Relaxed structures: EuAg2Si2

In EuAg2Si2, a fraction x of the Eu atoms was replaced by Sr. Every composition used one cell of 15 atoms with 3 of these sites, and the atoms and the lattice relaxed.

EuAg2Si2 (Fmmm), spin-polarized, relaxed in PBEsol (VASP):
{"group": "Fmmm", "cell": {"a": 5.948, "b": 5.958, "c": 10.504}, "sites": [["Ag", "8f", 0.25, 0.25, 0.25], ["Eu", "4a", 0, 0, 0], ["Si", "8i", 0, 0, 0.3902]]}

SrAg2Si2 (Fmmm), relaxed in PBEsol (VASP):
{"group": "Fmmm", "cell": {"a": 6.122, "b": 6.145, "c": 10.392}, "sites": [["Ag", "8f", 0.25, 0.25, 0.25], ["Si", "8i", 0, 0, 0.3875], ["Sr", "4a", 0, 0, 0]]}

SrAg2Si2 (Fmmm), relaxed in r2SCAN (VASP):
{"group": "Fmmm", "cell": {"a": 6.193, "b": 6.213, "c": 10.496}, "sites": [["Ag", "8f", 0.25, 0.25, 0.25], ["Si", "8i", 0, 0, 0.3891], ["Sr", "4a", 0, 0, 0]]}
